Sr2GeSi2O8 (P4bm)

Sr2GeSi2O8 was derived from Sr2TiSi2O8 (P4bm) by replacing Ti by Ge.

How was it computed?
GPAW relaxed the cell in PBE, with GPAW's PBE PAW data sets, plane waves to 800 eV, Gaussian smearing of 0.02 eV. That geometry also served for r2SCAN (VASP). A copy was also relaxed with the machine-learned potential SevenNet-l3i5.

Computing times, on virtual CPUs of a shared server
Method | k-points | One run
PBE (GPAW) | 3×3×4 | 4.2 min on 6 CPUs
r2SCAN (VASP) | 3×3×4 | not given
SevenNet-l3i5 | n/a | 2 s on 1 CPU
One run is the wall time to compute the 26-atom cell from scratch, at fixed geometry with those k-points, plus any analysis of its bands, orbitals and charges, which differs between methods.

A machine-learned potential finds that this structure, once disturbed, distorts and gains at least 7 meV per atom.

Where are the atoms?
The crystal is tetragonal, P4bm (No. 100), with a = 8.289 Å, c = 5.202 Å. Its sites are O 2b (0, 1/2, 0.659), 4c (0.127, 0.373, 0.220), 8d (0.086, 0.197, 0.673), 2a (0, 0, 0.207); Si 4c (0.132, 0.368, 0.529); Ge 2a (0, 0, 0.541); Sr 4c (0.325, 0.175, 0.010). Sr has 8 O at 2.57 to 2.98 Å; Si has 4 O at 1.61 to 1.69 Å; Ge has 5 O at 1.74 to 1.91 Å.

What is known of its stability?
At 0 K, SevenNet-l3i5 finds it unstable, with imaginary vibration at the zone centre (down to 57i cm⁻¹).

What does the calculation predict?
Method | Band gap (eV) | Formation energy (eV/atom) | Volume per atom (Å³) | Harmonic-mean electron mass (m_e)
PBE | 3.33 | −2.574 | 13.75 | 0.416
SevenNet-l3i5 | n/a | −2.638 | 13.62 | n/a
r2SCAN | 3.92 | n/a | n/a | 0.421

In PBE the gap is indirect; the valence edge is mainly O p.